Crystal record: Sb8Te3Se9 (Pm)

This crystal was derived from Sb2Se3 (Pnma) by replacing 25% of the Se by Te in an ordered pattern.

Structure relaxed by PBE+D3(BJ) in the program VASP. Also run on that structure: the hybrid HSE06 (VASP).

Computing times, on virtual CPUs of a shared server
Method | k-points | One run
PBE+D3(BJ) (VASP) | 2×5×2 | 4 min on 2 CPUs
r2SCAN+D4 (VASP) | 2×5×2 | 12 min on 2 CPUs
HSE06 (VASP) | 1×3×1 | 7.8 min on 1 CPU
One run is the wall time to compute the 20-atom cell from scratch, at fixed geometry with those k-points, plus any analysis of its bands, orbitals and charges, which differs between methods.

The HSE06 k-mesh misses a band edge, which was reached by a step of 0.17 eV along the PBE+D3(BJ) bands. Spin-orbit coupling is left out of the properties listed below, though the crystal holds Te. In PBE+D3(BJ), the valence edge lies off the points of symmetry and was only roughly located, which at times puts the hole mass 10% or more off.

Band gap (eV): PBE+D3(BJ) gives 0.51, HSE06 gives 0.86
Formation energy (eV/atom): PBE+D3(BJ) gives −0.214
Volume per atom (Å³): PBE+D3(BJ) gives 27.65
Harmonic-mean hole mass (m_e): PBE+D3(BJ) gives 1.10

In PBE+D3(BJ) the gap is indirect; the valence edge is mainly Te p and Se p; the conduction edge is mainly Sb p. In Quantum ESPRESSO, PBE+D3(BJ) gives a harmonic-mean hole mass of 0.75 m_e. Local-orbital optB88-vdW in the program CP2K disagrees on the harmonic-mean hole mass, giving 0.77 m_e.

At 0 K, the machine-learned potential PET-OMat-S+D3(BJ) finds a vibration that is very soft or unstable.

The crystal is monoclinic (Pm). Its primitive cell in POSCAR format:
Sb8Te3Se9
1.0
0 11.964 -0.0002
-4.0515 0 0
0 -0.0588 11.4097
Se Te Sb
9 3 8
Direct
0.9495 0.75 0.1319
0.0472 0.25 0.862
0.5512 0.25 0.6308
0.45 0.75 0.3638
0.7161 0.25 0.3086
0.6307 0.75 0.0582
0.3794 0.25 0.9509
0.8745 0.25 0.5485
0.1229 0.75 0.4446
0.2271 0.25 0.2012
0.7705 0.75 0.7942
0.275 0.75 0.7032
0.1476 0.75 0.0312
0.8492 0.25 0.9647
0.3507 0.25 0.5328
0.6491 0.75 0.4647
0.0146 0.25 0.3298
0.9821 0.75 0.6642
0.4861 0.75 0.8385
0.5264 0.25 0.1761